Relaxed structures: CePtIn

Films of CePtIn with (10-10) faces were cut to different thicknesses. Each has the bulk's composition, and bare surfaces. The in-plane lattice was held at the bulk's, and all atoms relaxed.

The (10-10) surface of CePtIn (P-62m), 6.5 Å film, relaxed in PBEsol:
9
Lattice="7.4888 0 0 0 4.0579 0 0 0 18.351" pbc="T T F"
Ce 2.039 0 6.653
Pt 0.057 2.029 7.26
In 4.705 2.029 7.288
Pt 3.821 0 9.176
Ce 6.777 0 9.176
In 2.01 2.029 9.176
Pt 0.057 2.029 11.091
In 4.705 2.029 11.063
Ce 2.039 0 11.698

The (10-10) surface of CePtIn (P-62m), 13.0 Å film, relaxed in PBEsol:
18
Lattice="7.4888 0 0 0 4.0579 0 0 0 24.8365" pbc="T T F"
Ce 2.07 0 6.688
In 4.712 2.029 7.231
Pt 0.086 2.029 7.271
Pt 3.774 0 9.09
Ce 6.794 0 9.137
In 1.921 2.029 9.298
In 4.677 2.029 10.77
Pt 7.464 2.029 11.35
Ce 2.2 0 11.887
Ce 5.945 0 12.949
Pt 3.719 2.029 13.486
In 0.933 2.029 14.067
In 5.665 2.029 15.539
Pt 0.029 0 15.746
Ce 3.05 0 15.699
In 0.968 2.029 17.605
Pt 3.831 2.029 17.565
Ce 5.815 0 18.149

The (10-10) surface of CePtIn (P-62m), 19.5 Å film, relaxed in PBEsol:
27
Lattice="7.4888 0 0 0 4.0579 0 0 0 31.322" pbc="T T F"
Ce 2.069 0 6.687
In 4.711 2.029 7.236
Pt 0.085 2.029 7.27
Pt 3.774 0 9.095
Ce 6.794 0 9.139
In 1.92 2.029 9.295
In 4.683 2.029 10.777
Pt 7.467 2.029 11.351
Ce 2.207 0 11.875
Ce 5.939 0 12.975
Pt 3.743 2.029 13.501
In 0.937 2.029 14.033
Ce 3.092 0 15.661
Pt 7.488 0 15.661
In 5.607 2.029 15.661
In 0.937 2.029 17.289
Pt 3.743 2.029 17.821
Ce 5.939 0 18.347
Ce 2.207 0 19.447
Pt 7.467 2.029 19.971
In 4.683 2.029 20.545
In 1.92 2.029 22.027
Pt 3.774 0 22.227
Ce 6.794 0 22.183
Pt 0.085 2.029 24.052
In 4.711 2.029 24.086
Ce 2.069 0 24.635
